Relaxed structures: Ru2Co11NiZn2

Biaxial strain was applied to Ru2Co11NiZn2 in the (001) plane. Positive strain is tensile. The atoms and the rest of the lattice relaxed, so that the only stress is the imposed one.

Ru2Co11NiZn2 (I4/mmm), -2% biaxial strain in the (001) plane, spin-polarized, relaxed in PBEsol (GPAW):
{"group": "I4/mmm", "cell": {"a": 4.904, "c": 14.357}, "sites": [["Co", "2a", 0, 0, 0], ["Co", "4e", 0, 0, 0.2493], ["Co", "16m", 0.2497, 0.2497, 0.1238], ["Ni", "2b", 0, 0, 0.5], ["Ru", "4c", 0, 0.5, 0], ["Zn", "4d", 0, 0.5, 0.25]]}

Ru2Co11NiZn2 (I4/mmm), -1% biaxial strain in the (001) plane, spin-polarized, relaxed in PBEsol (GPAW):
{"group": "I4/mmm", "cell": {"a": 4.954, "c": 14.18}, "sites": [["Co", "2a", 0, 0, 0], ["Co", "4e", 0, 0, 0.2497], ["Co", "16m", 0.2493, 0.2493, 0.1238], ["Ni", "2b", 0, 0, 0.5], ["Ru", "4c", 0, 0.5, 0], ["Zn", "4d", 0, 0.5, 0.25]]}

Ru2Co11NiZn2 (I4/mmm), +1% biaxial strain in the (001) plane, spin-polarized, relaxed in PBEsol (GPAW):
{"group": "I4/mmm", "cell": {"a": 5.054, "c": 13.839}, "sites": [["Co", "2a", 0, 0, 0], ["Co", "4e", 0, 0, 0.2503], ["Co", "16m", 0.2486, 0.2486, 0.1242], ["Ni", "2b", 0, 0, 0.5], ["Ru", "4c", 0, 0.5, 0], ["Zn", "4d", 0, 0.5, 0.25]]}

Ru2Co11NiZn2 (I4/mmm), +2% biaxial strain in the (001) plane, spin-polarized, relaxed in PBEsol (GPAW):
{"group": "I4/mmm", "cell": {"a": 5.104, "c": 13.67}, "sites": [["Co", "2a", 0, 0, 0], ["Co", "4e", 0, 0, 0.251], ["Co", "16m", 0.2481, 0.2481, 0.1245], ["Ni", "2b", 0, 0, 0.5], ["Ru", "4c", 0, 0.5, 0], ["Zn", "4d", 0, 0.5, 0.25]]}

Ru2Co11NiZn2 (I4/mmm), +2% biaxial strain in the (001) plane, other dimensions held, spin-polarized, relaxed in PBEsol (GPAW):
{"group": "I4/mmm", "cell": {"a": 5.104, "c": 14.009}, "sites": [["Co", "2a", 0, 0, 0], ["Co", "4e", 0, 0, 0.2506], ["Co", "16m", 0.2481, 0.2481, 0.124], ["Ni", "2b", 0, 0, 0.5], ["Ru", "4c", 0, 0.5, 0], ["Zn", "4d", 0, 0.5, 0.25]]}
